YLu3B4 (Cm)

This crystal was derived from YB (Cmcm) by replacing 75% of the Y by Lu in an ordered pattern.

The DFT code relaxed the cell in r2SCAN, with the DFT code's soft PAW datasets, plane waves to 500 eV, Gaussian smearing of 0.1 eV. A copy was also relaxed with the hybrid HSE06 and PBEsol.

Computing times, on virtual CPUs of a shared AMD EPYC server
Method | k-points | One run
r2SCAN | 8×8×6 | 2.3 min on 1 CPU
PBEsol | 8×8×6 | 85 s on 1 CPU
r2SCAN+D3(BJ) | 8×8×6 | 2.8 min on 1 CPU
HSE06 | 7×7×5 | 1.9 min on 6 CPUs
One run is the wall time to compute the 8-atom cell from scratch, at fixed geometry with those k-points, plus any analysis of its bands, orbitals and charges, which differs between methods.

HSE06 tends to make a metal's bands too wide and its moments too large, so a GGA is often nearer to measurement. The density of states is a broadened average over interpolated bands, and can be 20% or more from the value at the Fermi level itself.

The crystal is monoclinic (Cm). Its primitive cell in JSON:
{"lattice_angstrom": [[3.4698, 0.0002, 3.1634], [-3.4698, -0.0002, 3.1634], [1.7345, -6.2101, 0.0]], "species": ["B", "B", "B", "B", "Lu", "Lu", "Lu", "Y"], "fractional": [[0.3617, 0.8883, 0.0525], [0.8616, 0.3884, 0.0542], [0.6372, 0.1129, 0.9517], [0.1371, 0.6128, 0.9517], [0.1869, 0.0631, 0.7523], [0.8121, 0.9374, 0.2506], [0.3126, 0.4379, 0.2506], [0.6908, 0.5592, 0.7365]]}

At 0 K, r2SCAN finds no imaginary vibration at the zone centre. Its r2SCAN energy of mixing from YB and LuB in the Cmcm structure is +4 meV/atom.

Property | r2SCAN | HSE06 | PBEsol
Formation energy (eV/atom) | −0.475 | −0.432 | −0.432
Volume per atom (Å³) | 17.04 | 17.27 | 16.44
Bulk modulus (GPa) | n/a | n/a | 77
Density of states within 0.4 eV of E_F (states/eV per atom) | 0.55 | 0.46 | 0.60
Shear modulus (GPa) | n/a | n/a | 59
Debye temperature from elasticity (K) | n/a | n/a | 346

It has no band gap in r2SCAN. It has none in HSE06 either. The machine-learned potential PET-OMAD-S disagrees on the shear modulus, giving 43 GPa.